Computed properties of TiBC (P63/mmc)

TiBC was built from ScBC (P63/mmc) by replacing Sc by Ti.

How was it computed?
Structure relaxed by r2SCAN in our DFT code. Relaxed separately: PBEsol (our DFT code).

Computing times, on virtual CPUs of a shared Intel Xeon server
Method | k-points | One run
r2SCAN (our DFT code) | 16×16×6 | 43 s on 1 CPU
PBEsol (our DFT code) | 16×16×6 | 29 s on 1 CPU
TASK (VASP) | 16×16×6 | not given
r2SCAN+D3(BJ)-ATM (our DFT code) | 16×16×6 | 38 s on 1 CPU
HSE06 (our DFT code) | 13×13×5 | 71 s on 4 CPUs
RPA@r2SCAN (VASP) | n/a | not given
PBEsol+DMFT (w2dynamics) | 26×26×10 | not given
One run is the wall time to compute the 6-atom cell from scratch, at fixed geometry with those k-points, plus any analysis of its bands, orbitals and charges, which differs between methods. The RPA's time for a cell covers about twenty starts of its program, on the primitive cell and several k-meshes, which count as one run. DMFT's k-points and times are for primitive cells, which can have fewer atoms, and one run covers its bands and all the iterations of its loop.

The formation energy's elemental references include diamond-cubic C. The plasma energy is the unscreened one, from the bands' slopes on the Fermi surface, which was sampled on a fine grid of its own, and not on the k-mesh. It is not the plasmon's energy, which is shifted by transitions between bands. Among metals that have been measured, Drude fits to optical data mostly come within 10% of such values for simple and noble metals. They are up to about 40% lower for transition metals and their compounds, and lower still for strongly correlated ones. The mean over directions is a root mean square. The resistivity is only the part that phonons cause in a perfect, ordered crystal, by the Boltzmann equation with harmonic phonons and no thermal expansion. In tests, half of 74 compounds measured 1.1 to 2 times r2SCAN's value, or 1.2 to 2.1 times PBEsol's, in part from their defects. A quarter measured more, carbides often several times as much, and a few about a third less than was computed. With a mean free path under about 3 nm a real metal's resistivity begins to saturate. That is left out, and may be why PBEsol puts titanium's and vanadium's about 25% high. Vanadium's is 60% high in r2SCAN, which makes its coupling too strong. The mean over directions is the inverse of the mean conductivity, and is near a polycrystal's value.

Where are the atoms?
The crystal is hexagonal (P63/mmc). Its primitive cell in JSON:
{"lattice_angstrom": [[2.8169, 0.0, 0.0], [-1.4084, 2.4395, 0.0], [0.0, 0.0, 7.0843]], "species": ["B", "B", "C", "C", "Ti", "Ti"], "fractional": [[0.3333, 0.6667, 0.25], [0.6667, 0.3333, 0.75], [0.3333, 0.6667, 0.75], [0.6667, 0.3333, 0.25], [0.0, 0.0, 0.0], [0.0, 0.0, 0.5]]}

What does the calculation predict?
Method | Formation energy (eV/atom) | Volume per atom (Å³) | Resistivity from phonons at 300 K (mean over directions), in μΩ cm | Drude plasma energy (mean over directions), in eV
r2SCAN | −0.585 | 8.11 | 25.6 | 6.61
PBEsol | −0.604 | 7.91 | 24.6 | 6.98

It has no band gap in r2SCAN, and the states at the Fermi level are mainly Ti d. It has none in HSE06 either. Dynamical mean-field theory (PBEsol+DMFT in w2dynamics; U = 3.7 eV and J = 0.57 eV on Ti d) describes the paramagnet at 600 K. Such results depend on U and J. The paramagnet is a Fermi liquid. It has a mass enhancement of 1.2 and no large unscreened d moment.

What is known of its stability?
At 0 K, r2SCAN finds no imaginary vibration in a supercell of 300 atoms. The RPA's numerical error is about 5 meV per atom in a crystal with a clear gap and 15 in one without, or at times three times that, so it doesn't resolve smaller differences. In RPA@r2SCAN (VASP), at the r2SCAN geometry, this crystal's formation energy from the elements is −0.508 eV/atom.